Computed properties of Cr2Tl (I4/mmm)

The starting structure is that of Cr2Al (I4/mmm), with Al replaced by Tl.

We optimised the atoms and lattice with plane-wave PBEsol in VASP, keeping the symmetry. For comparison we relaxed it with the machine-learned potential SevenNet-0, r2SCAN (our DFT code) and PBE (our DFT code).

Computing times, on virtual CPUs of a shared Intel Xeon (Granite Rapids) server
Method | k-points | One run
PBEsol (VASP) | 12×12×12 | not given
PBE (our DFT code) | 12×12×12 | 12 s on 1 CPU
r2SCAN (our DFT code) | 12×12×12 | 55 s on 1 CPU
SevenNet-0 | n/a | under 1 s on 1 CPU
One run is the wall time to compute the 3-atom cell from scratch, at fixed geometry with those k-points, plus any analysis of its bands, orbitals and charges, which differs between methods.

The density of states is a broadened average over interpolated bands, and can be 20% or more from the value at the Fermi level itself. The properties listed below are for a state with no moment on Cr. The Fermi velocity is from interpolated bands, which at times puts it 10 to 20% too low.

data_Cr2Tl
_symmetry_space_group_name_H-M 'I4/mmm'
_symmetry_Int_Tables_number 139
_cell_length_a 3.032
_cell_length_b 3.032
_cell_length_c 9.54
_cell_angle_alpha 90
_cell_angle_beta 90
_cell_angle_gamma 90
loop_
_atom_site_label
_atom_site_fract_x
_atom_site_fract_y
_atom_site_fract_z
Cr1 0 0 0.3045
Tl1 0 0 0

Property | PBEsol | SevenNet-0 | r2SCAN | PBE
Formation energy (eV/atom) | 0.558 | 0.584 | 0.786 | 0.620
Volume per atom (Å³) | 14.62 | 16.20 | 14.89 | 15.32
Bulk modulus (GPa) | 169 | 112 | n/a | n/a
Density of states at E_F (states/eV per atom) | 0.93 | n/a | 0.79 | 0.97
Shear modulus (GPa) | 71 | 23 | n/a | n/a
Debye temperature from elasticity (K) | 336 | 195 | n/a | n/a
Highest phonon at Γ (cm⁻¹) | 333 | 197 | 342 | 322
Mean Fermi velocity (10⁵ m/s) | 3.0 | n/a | 3.5 | 2.9

It has no band gap in PBEsol, and the states at the Fermi level are mainly Cr d.

At 0 K, PBEsol finds no imaginary vibration at the zone centre. In PBEsol it is unstable against its elements.